Relaxed structures: TaWMo2

The amount of Ti in TaWMo2 was varied, by putting it in place of one Ta atom in cells of 36 and 16 atoms. In each cell the atoms and the lattice relaxed.

Ti substituting for Ta in TaWMo2 (Cmm2), 11.1% Ti, relaxed in PBE:
{"group": "Cmm2", "cell": {"a": 9.579, "b": 13.674, "c": 8.995}, "sites": [["Mo", "2a", 0, 0, 0.249], ["Mo", "2b", 0, 0.5, 0.0058], ["Mo", "4d", 0.1663, 0, 0.006], ["Mo", "4d", 0.167, 0.5, 0.249], ["Mo", "4e", 0, 0.166, 0.0051], ["Mo", "4e", 0, 0.3332, 0.249], ["Mo", "8f", 0.1667, 0.1669, 0.249], ["Mo", "8f", 0.1668, 0.3335, 0.0058], ["Ta", "4d", 0.1679, 0.5, 0.7511], ["Ta", "4e", 0, 0.3333, 0.7512], ["Ta", "8f", 0.1661, 0.1663, 0.7512], ["Ti", "2a", 0, 0, 0.7512], ["W", "2b", 0, 0.5, 0.4941], ["W", "4d", 0.1663, 0, 0.4939], ["W", "4e", 0, 0.1661, 0.4947], ["W", "8f", 0.1668, 0.3334, 0.494]]}

Ti substituting for Ta in TaWMo2 (Cmm2), 25% Ti, relaxed in PBE:
16
Lattice="3.1852 4.5578 0 -3.1852 4.5578 0 3.1852 0 8.9789" pbc="T T T"
Ta 0 2.279 2.233
Ti -1.593 4.558 2.232
Ta 1.593 4.558 2.235
Ta 0 6.837 2.233
W 1.593 2.271 4.535
W -0.004 4.558 4.539
W 3.19 4.558 4.539
W 1.593 6.845 4.535
Mo 3.185 2.279 6.743
Mo 1.593 4.558 6.734
Mo 3.185 6.837 6.743
Mo 4.778 4.558 6.754
Mo 1.593 2.289 8.936
Mo 0.005 4.558 8.931
Mo 3.18 4.558 8.931
Mo 1.593 6.826 8.936
